Relaxed structures: RuNi

Films of RuNi with (11-20) faces were cut to different thicknesses. Each has the bulk's composition, and bare surfaces. Indices refer to the conventional cell of the ordered crystal (R-3m). On the cubic axes of the simpler crystal in which Ni and Ru aren't told apart, (11-20) is of the type {110}. The in-plane lattice was held at the bulk's, and all atoms relaxed.

The (11-20) surface of RuNi (R-3m), 9.2 Å film, relaxed in PBE (Quantum ESPRESSO):
14
Lattice="4.465 0.0001 0 -1.5385 4.2708 0 0 0 20.864" pbc="T T F"
Ru -0.769 2.135 6.613
Ni 2.232 0 6.676
Ru 0 0 7.741
Ni 1.463 2.135 7.799
Ru -0.769 2.135 9.122
Ni 2.232 0 9.156
Ru 0 0 10.432
Ni 1.463 2.135 10.432
Ni 2.232 0 11.708
Ru -0.769 2.135 11.742
Ru 0 0 13.123
Ni 1.463 2.135 13.065
Ni 2.232 0 14.188
Ru -0.769 2.135 14.251
